Relaxed structures: MgZnSSe

One point defect at a time was put into MgZnSSe: Zn vacancy; Mg vacancy. The perfect cell has 36 atoms. Its lattice was held, and the atoms relaxed.

A neutral Zn vacancy in MgZnSSe (P3m1), 36-atom cell, spin-polarized, relaxed in PBEsol (VASP):
{"group": "R3m", "cell": {"a": 11.917, "c": 19.728}, "sites": [["Mg", "9b", 0.1049, 0.2098, 0.4474], ["Mg", "9b", 0.11, 0.555, 0.7849], ["Mg", "9b", 0.1109, 0.2217, 0.7849], ["S", "9b", 0.0967, 0.5483, 0.9064], ["S", "9b", 0.1104, 0.2207, 0.5724], ["S", "9b", 0.1109, 0.5555, 0.5751], ["Se", "3a", 0, 0, 0.0659], ["Se", "3a", 0, 0, 0.3798], ["Se", "3a", 0, 0, 0.732], ["Se", "18c", 0.0001, 0.3341, 0.0649], ["Zn", "3a", 0, 0, 0.6081], ["Zn", "3a", 0, 0, 0.942], ["Zn", "18c", 0.0033, 0.335, 0.2741]]}

A neutral Mg vacancy in MgZnSSe (P3m1), 36-atom cell, spin-polarized, relaxed in PBEsol (VASP):
{"group": "R3m", "cell": {"a": 11.917, "c": 19.728}, "sites": [["Mg", "3a", 0, 0, 0.2286], ["Mg", "3a", 0, 0, 0.5565], ["Mg", "18c", 0.0097, 0.3413, 0.5603], ["S", "3a", 0, 0, 0.0121], ["S", "3a", 0, 0, 0.3525], ["S", "3a", 0, 0, 0.68], ["S", "18c", 0, 0.3349, 0.3515], ["Se", "9b", 0.1891, 0.0945, 0.8429], ["Se", "9b", 0.2201, 0.4403, 0.1762], ["Se", "9b", 0.2217, 0.4434, 0.843], ["Zn", "9b", 0.2117, 0.1059, 0.0517], ["Zn", "9b", 0.2195, 0.1097, 0.72], ["Zn", "9b", 0.2211, 0.4423, 0.0516]]}
